Relaxed structures: HfSiO4

In HfSiO4, one Si atom in 6 was replaced by C, Ag or Au. All runs used one cell of 36 atoms, in which the atoms and the lattice relaxed.

C substituting for Si in HfSiO4 (I41/amd), 1 in 6, relaxed in HSE06 (VASP):
{"group": "I-4m2", "cell": {"a": 6.541, "c": 17.554}, "sites": [["C", "2b", 0, 0, 0.5], ["Hf", "2a", 0, 0, 0], ["Hf", "2c", 0, 0.5, 0.25], ["Hf", "4e", 0, 0, 0.3377], ["Hf", "4f", 0, 0.5, 0.5794], ["O", "8i", 0, 0.166, 0.5517], ["O", "8i", 0, 0.1851, 0.2275], ["O", "8i", 0, 0.1855, 0.8942], ["O", "8i", 0, 0.3148, 0.0231], ["O", "8i", 0, 0.3149, 0.3564], ["O", "8i", 0, 0.316, 0.6869], ["Si", "2d", 0, 0.5, 0.75], ["Si", "4e", 0, 0, 0.1671], ["Si", "4f", 0, 0.5, 0.0836]]}

C substituting for Si in HfSiO4 (I41/amd), 1 in 6, relaxed in PBEsol (VASP):
{"group": "I-4m2", "cell": {"a": 6.54, "c": 17.6}, "sites": [["C", "2b", 0, 0, 0.5], ["Hf", "2a", 0, 0, 0], ["Hf", "2c", 0, 0.5, 0.25], ["Hf", "4e", 0, 0, 0.3375], ["Hf", "4f", 0, 0.5, 0.5792], ["O", "8i", 0, 0.1669, 0.552], ["O", "8i", 0, 0.1857, 0.228], ["O", "8i", 0, 0.1863, 0.8947], ["O", "8i", 0, 0.3139, 0.0229], ["O", "8i", 0, 0.3142, 0.3559], ["O", "8i", 0, 0.3153, 0.6865], ["Si", "2d", 0, 0.5, 0.75], ["Si", "4e", 0, 0, 0.1671], ["Si", "4f", 0, 0.5, 0.0837]]}

C substituting for Si in HfSiO4 (I41/amd), 1 in 6, relaxed in r2SCAN (VASP):
{"group": "I-4m2", "cell": {"a": 6.537, "c": 17.614}, "sites": [["C", "2c", 0, 0.5, 0.25], ["Hf", "2a", 0, 0, 0], ["Hf", "2d", 0, 0.5, 0.75], ["Hf", "4e", 0, 0, 0.3293], ["Hf", "4f", 0, 0.5, 0.0875], ["O", "8i", 0, 0.1845, 0.4371], ["O", "8i", 0, 0.1856, 0.1065], ["O", "8i", 0, 0.1857, 0.7733], ["O", "8i", 0, 0.314, 0.6441], ["O", "8i", 0, 0.3144, 0.9773], ["O", "8i", 0, 0.3328, 0.3018], ["Si", "2b", 0, 0, 0.5], ["Si", "4e", 0, 0, 0.1664], ["Si", "4f", 0, 0.5, 0.5829]]}

Ag substituting for Si in HfSiO4 (I41/amd), 1 in 6, spin-polarized, relaxed in HSE06 (VASP):
36
Lattice="0.0538 6.5835 0.0643 6.5835 0.0538 0.0643 -3.4083 -3.4083 -9.1125" pbc="T T T"
Si -0.118 -0.089 -9.03
O -1.325 3.181 -8.593
O 1.078 3.274 -8.636
O -1.325 -0.081 -7.943
O 1.089 -0.105 -7.936
Hf 3.178 -0.123 -7.546
Si -0.095 3.26 -7.517
O 2.892 1.898 -7.37
O 3.213 -2.196 -7.267
O -0.089 -2.129 -6.46
O -0.179 2.053 -6.409
Hf -0.069 -0.058 -6.024
Ag 3.685 2.826 -5.959
O 2.002 -0.038 -5.587
O 4.404 0.107 -5.574
O 2.124 3.244 -4.716
Si 3.197 0.023 -4.466
O 4.612 3.619 -4.548
Hf 0.05 3.279 -4.437
O -0.021 -1.216 -4.111
O -0.045 1.199 -4.104
O 3.276 1.252 -3.39
O 3.183 -1.151 -3.347
Si -0.038 -0.009 -3.017
Hf 3.326 3.353 -2.888
O 1.233 3.267 -2.559
O 5.393 3.27 -2.438
O 1.165 0.024 -1.919
O 5.321 0.024 -1.884
Hf 3.238 0.044 -1.467
Si 0.034 3.248 -1.467
O 3.258 2.117 -1.016
O 3.312 4.544 -0.986
O 0.015 2.049 -0.376
O 0.065 4.472 -0.433
Hf 6.566 6.593 0.082

Ag substituting for Si in HfSiO4 (I41/amd), 1 in 6, spin-polarized, relaxed in PBEsol (VASP):
36
Lattice="0.0552 6.5785 0.0526 6.5785 0.0552 0.0526 -3.3901 -3.3901 -9.1266" pbc="T T T"
Si -0.103 -0.072 -9.054
O 1.102 3.292 -8.674
O -1.309 3.19 -8.636
O -1.312 -0.065 -7.952
O 1.109 -0.094 -7.951
Hf 3.193 -0.135 -7.56
Si -0.08 3.27 -7.547
O 2.894 1.907 -7.411
O 3.233 -2.181 -7.301
O -0.075 -2.113 -6.464
O -0.154 2.057 -6.426
Hf -0.057 -0.047 -6.041
Ag 3.674 2.855 -5.988
O 2.008 -0.03 -5.617
O 4.417 0.105 -5.603
O 2.131 3.241 -4.728
O 4.622 3.635 -4.566
Si 3.204 0.03 -4.482
Hf 0.086 3.281 -4.469
O -0.011 -1.214 -4.131
O -0.04 1.208 -4.129
O 3.181 -1.151 -3.355
O 3.284 1.259 -3.393
Si -0.033 -0.002 -3.027
Hf 3.316 3.349 -2.908
O 1.236 3.279 -2.571
O 5.378 3.273 -2.472
O 1.175 0.035 -1.921
O 5.317 0.029 -1.894
Hf 3.24 0.045 -1.477
Si 0.027 3.258 -1.477
O 3.251 2.111 -1.034
O 3.312 4.547 -1.008
O 0.006 2.05 -0.384
O 0.068 4.486 -0.43
Hf 6.57 6.603 0.058

Ag substituting for Si in HfSiO4 (I41/amd), 1 in 6, spin-polarized, relaxed in r2SCAN (VASP):
36
Lattice="0.0559 6.5771 0.0608 6.5771 0.0559 0.0608 -3.401 -3.401 -9.1406" pbc="T T T"
Si -0.117 -0.084 -9.063
O 1.086 3.277 -8.667
O -1.323 3.183 -8.619
O -1.326 -0.079 -7.972
O 1.094 -0.104 -7.969
Hf 3.178 -0.143 -7.57
Si -0.089 3.261 -7.546
O 2.889 1.886 -7.406
O 3.207 -2.192 -7.283
O -0.084 -2.12 -6.483
O -0.173 2.049 -6.438
Hf -0.063 -0.057 -6.045
Ag 3.698 2.816 -5.984
O 2 -0.036 -5.606
O 4.408 0.109 -5.591
O 2.128 3.251 -4.745
O 4.628 3.625 -4.561
Si 3.196 0.025 -4.483
Hf 0.08 3.279 -4.458
O -0.016 -1.213 -4.12
O -0.04 1.206 -4.117
O 3.18 -1.149 -3.362
O 3.275 1.259 -3.409
Si -0.036 -0.003 -3.027
Hf 3.32 3.351 -2.906
O 1.233 3.27 -2.563
O 5.376 3.271 -2.442
O 1.169 0.033 -1.928
O 5.312 0.033 -1.898
Hf 3.235 0.046 -1.474
Si 0.029 3.252 -1.474
O 3.249 2.112 -1.021
O 3.305 4.546 -0.99
O 0.012 2.048 -0.385
O 0.067 4.483 -0.446
Hf 6.564 6.594 0.079

Au substituting for Si in HfSiO4 (I41/amd), 1 in 6, spin-polarized, relaxed in HSE06 (VASP):
{"group": "F222", "cell": {"a": 9.234, "b": 9.341, "c": 18.305}, "sites": [["Au", "4b", 0, 0, 0.5], ["Hf", "4a", 0, 0, 0], ["Hf", "4d", 0.25, 0.25, 0.75], ["Hf", "8g", 0, 0, 0.327], ["Hf", "8h", 0.25, 0.25, 0.0871], ["O", "16k", 0.0672, 0.1171, 0.4218], ["O", "16k", 0.0886, 0.0952, 0.7748], ["O", "16k", 0.0962, 0.0876, 0.1058], ["O", "16k", 0.1606, 0.1564, 0.3082], ["O", "16k", 0.1606, 0.1574, 0.9774], ["O", "16k", 0.1667, 0.1523, 0.6461], ["Si", "4c", 0.25, 0.25, 0.25], ["Si", "8g", 0, 0, 0.1655], ["Si", "8h", 0.25, 0.25, 0.5847]]}

Au substituting for Si in HfSiO4 (I41/amd), 1 in 6, spin-polarized, relaxed in PBEsol (VASP):
{"group": "F222", "cell": {"a": 9.216, "b": 9.35, "c": 18.336}, "sites": [["Au", "4a", 0, 0, 0], ["Hf", "4b", 0, 0, 0.5], ["Hf", "4c", 0.25, 0.25, 0.25], ["Hf", "8g", 0, 0, 0.1728], ["Hf", "8h", 0.25, 0.25, 0.5863], ["O", "16k", 0.0649, 0.1195, 0.9214], ["O", "16k", 0.0885, 0.0962, 0.2744], ["O", "16k", 0.0972, 0.0871, 0.6052], ["O", "16k", 0.1601, 0.1574, 0.478], ["O", "16k", 0.1607, 0.1556, 0.8087], ["O", "16k", 0.1674, 0.151, 0.1465], ["Si", "4d", 0.25, 0.25, 0.75], ["Si", "8g", 0, 0, 0.3346], ["Si", "8h", 0.25, 0.25, 0.0846]]}

Au substituting for Si in HfSiO4 (I41/amd), 1 in 6, spin-polarized, relaxed in r2SCAN (VASP):
{"group": "F222", "cell": {"a": 9.226, "b": 9.34, "c": 18.369}, "sites": [["Au", "4b", 0, 0, 0.5], ["Hf", "4a", 0, 0, 0], ["Hf", "4d", 0.25, 0.25, 0.75], ["Hf", "8g", 0, 0, 0.3271], ["Hf", "8h", 0.25, 0.25, 0.0869], ["O", "16k", 0.0668, 0.1185, 0.4214], ["O", "16k", 0.0887, 0.0958, 0.7749], ["O", "16k", 0.0969, 0.0874, 0.1061], ["O", "16k", 0.1601, 0.1574, 0.9773], ["O", "16k", 0.1603, 0.1559, 0.3078], ["O", "16k", 0.167, 0.1516, 0.6459], ["Si", "4c", 0.25, 0.25, 0.25], ["Si", "8g", 0, 0, 0.1655], ["Si", "8h", 0.25, 0.25, 0.5846]]}
